Computed properties of Be2Hg8Se6TeS3 (C2)

Be2Hg8Se6TeS3 was built from BeZn4Se3Te2 (Imm2; itself made from ZnSe by substitution) by replacing Zn by Hg, then replacing 75% of the Te by S in an ordered pattern.

Method
r2SCAN: meta-GGA DFT (VASP), gave the structure
HSE06: hybrid DFT (VASP), at the r2SCAN geometry
PBEsol: plane-wave DFT (Quantum ESPRESSO), relaxed for itself

Computing times, on virtual CPUs of a shared Intel Xeon server
Method | k-points | One run
r2SCAN (VASP) | 4×4×4 | not given
r2SCAN (GPAW) | 4×4×4 | 22 min on 8 CPUs
PBEsol (Quantum ESPRESSO) | 4×4×4 | not given
OFR2 (VASP) | 4×4×4 | not given
B1WC (VASP) | 2×2×2 | not given
HSE06 (VASP) | 2×2×2 | not given
One run is the wall time to compute the 20-atom cell from scratch, at fixed geometry with those k-points, plus any analysis of its bands, orbitals and charges, which differs between methods.

Spin-orbit coupling is left out of the properties listed below, though the crystal holds Hg and Te. The formation energy's elemental references include the S8 molecule.

Properties
Property | Method and value
Band gap (eV) | r2SCAN gives 0.00, HSE06 gives 0.47, PBEsol gives 0.00
Formation energy (eV/atom) | r2SCAN gives −0.302, PBEsol gives −0.249
Volume per atom (Å³) | r2SCAN gives 26.34, PBEsol gives 25.66

It has no band gap in r2SCAN.

Stability
At 0 K, the machine-learned potential PET-OMAD-S finds a vibration that is very soft or unstable. Its r2SCAN energy of mixing from BeHg4Se3Te2 and BeHg4Se3S2 in the Imm2 structure is +6 meV/atom.

Structure
Monoclinic, C2 (No. 5), with a = 5.850 Å, b = 30.772 Å, c = 5.853 Å, β = 90.3°
Be 4c (0.221, 0.6510, 0.279)
Hg 4c (0.252, 0.2443, 0.261), 4c (0.254, 0.8436, 0.235), 4c (0.244, 0.4519, 0.273), 4c (0.234, 0.0603, 0.232)
Se 2b (0, 0.8955, 1/2), 2a (0, 0.3995, 0), 2b (0, 0.5093, 1/2), 2a (0, 0.0022, 0), 2b (0, 0.1146, 1/2), 2a (0, 0.6149, 0)
S 2b (0, 0.2949, 1/2), 2a (0, 0.7927, 0), 2b (0, 0.6867, 1/2)
Te 2a (0, 0.1876, 0)